Relaxed structures: PdNiAgIn2

In PdNiAgIn2, one Pd atom in 6 (next to 6 Ag, 2 In and 3 Ni) was replaced by Zn or Au. All runs used one cell of 30 atoms, in which the atoms and the lattice relaxed.

PdNiAgIn2 (P3m1), relaxed in r2SCAN (VASP):
{"group": "P3m1", "cell": {"a": 4.425, "c": 10.823}, "sites": [["Ag", "1b", "1/3", "2/3", 0.6798], ["Ag", "1c", "2/3", "1/3", 0.493], ["In", "1a", 0, 0, 0.3329], ["In", "1a", 0, 0, 0.8191], ["In", "1b", "1/3", "2/3", 0.1806], ["In", "1c", "2/3", "1/3", 0.9851], ["Ni", "1b", "1/3", "2/3", 0.4247], ["Ni", "1b", "1/3", "2/3", 0.9324], ["Pd", "1a", 0, 0, 0.0769], ["Pd", "1a", 0, 0, 0.5755]]}

PdNiAgIn2 (P3m1), relaxed in PBEsol (VASP):
{"group": "P3m1", "cell": {"a": 4.39, "c": 10.749}, "sites": [["Ag", "1b", "1/3", "2/3", 0.3206], ["Ag", "1c", "2/3", "1/3", 0.5063], ["In", "1a", 0, 0, 0.1822], ["In", "1a", 0, 0, 0.6675], ["In", "1b", "1/3", "2/3", 0.8187], ["In", "1c", "2/3", "1/3", 0.0148], ["Ni", "1b", "1/3", "2/3", 0.0679], ["Ni", "1b", "1/3", "2/3", 0.5728], ["Pd", "1a", 0, 0, 0.4254], ["Pd", "1a", 0, 0, 0.9239]]}

Zn substituting for Pd (next to 6 Ag, 2 In and 3 Ni) in PdNiAgIn2 (P3m1), 1 in 6, relaxed in r2SCAN (VASP):
{"group": "P31m", "cell": {"a": 7.648, "c": 10.838}, "sites": [["Ag", "3c", 0, 0.3273, 0.6785], ["Ag", "3c", 0, 0.6736, 0.497], ["In", "1a", 0, 0, 0.3321], ["In", "1a", 0, 0, 0.822], ["In", "2b", "1/3", "2/3", 0.3325], ["In", "2b", "1/3", "2/3", 0.8176], ["In", "3c", 0, 0.3342, 0.1805], ["In", "3c", 0, 0.6667, 0.9842], ["Ni", "3c", 0, 0.3334, 0.932], ["Ni", "3c", 0, 0.3355, 0.4245], ["Pd", "1a", 0, 0, 0.0778], ["Pd", "2b", "1/3", "2/3", 0.0761], ["Pd", "2b", "1/3", "2/3", 0.5743], ["Zn", "1a", 0, 0, 0.5772]]}

Zn substituting for Pd (next to 6 Ag, 2 In and 3 Ni) in PdNiAgIn2 (P3m1), 1 in 6, relaxed in PBEsol (VASP):
{"group": "P31m", "cell": {"a": 7.583, "c": 10.763}, "sites": [["Ag", "3c", 0, 0.3279, 0.6784], ["Ag", "3c", 0, 0.6742, 0.4979], ["In", "1a", 0, 0, 0.3325], ["In", "1a", 0, 0, 0.8212], ["In", "2b", "1/3", "2/3", 0.3317], ["In", "2b", "1/3", "2/3", 0.816], ["In", "3c", 0, 0.3342, 0.1812], ["In", "3c", 0, 0.6668, 0.9843], ["Ni", "3c", 0, 0.3335, 0.9319], ["Ni", "3c", 0, 0.3369, 0.4265], ["Pd", "1a", 0, 0, 0.0774], ["Pd", "2b", "1/3", "2/3", 0.0749], ["Pd", "2b", "1/3", "2/3", 0.5731], ["Zn", "1a", 0, 0, 0.5772]]}

Au substituting for Pd (next to 6 Ag, 2 In and 3 Ni) in PdNiAgIn2 (P3m1), 1 in 6, relaxed in r2SCAN (VASP):
{"group": "P31m", "cell": {"a": 7.676, "c": 10.863}, "sites": [["Ag", "3c", 0, 0.3391, 0.6822], ["Ag", "3c", 0, 0.6648, 0.4887], ["Au", "1a", 0, 0, 0.5792], ["In", "1a", 0, 0, 0.3305], ["In", "1a", 0, 0, 0.824], ["In", "2b", "1/3", "2/3", 0.3327], ["In", "2b", "1/3", "2/3", 0.8193], ["In", "3c", 0, 0.3339, 0.1802], ["In", "3c", 0, 0.6663, 0.9853], ["Ni", "3c", 0, 0.3333, 0.9341], ["Ni", "3c", 0, 0.3339, 0.4229], ["Pd", "1a", 0, 0, 0.0776], ["Pd", "2b", "1/3", "2/3", 0.0772], ["Pd", "2b", "1/3", "2/3", 0.5749]]}

Au substituting for Pd (next to 6 Ag, 2 In and 3 Ni) in PdNiAgIn2 (P3m1), 1 in 6, relaxed in PBEsol (VASP):
{"group": "P31m", "cell": {"a": 7.612, "c": 10.781}, "sites": [["Ag", "3c", 0, 0.3383, 0.6814], ["Ag", "3c", 0, 0.6647, 0.4898], ["Au", "1a", 0, 0, 0.5777], ["In", "1a", 0, 0, 0.3299], ["In", "1a", 0, 0, 0.8227], ["In", "2b", "1/3", "2/3", 0.3323], ["In", "2b", "1/3", "2/3", 0.818], ["In", "3c", 0, 0.334, 0.181], ["In", "3c", 0, 0.6663, 0.9854], ["Ni", "3c", 0, 0.3333, 0.9336], ["Ni", "3c", 0, 0.3337, 0.4258], ["Pd", "1a", 0, 0, 0.0766], ["Pd", "2b", "1/3", "2/3", 0.0764], ["Pd", "2b", "1/3", "2/3", 0.5742]]}
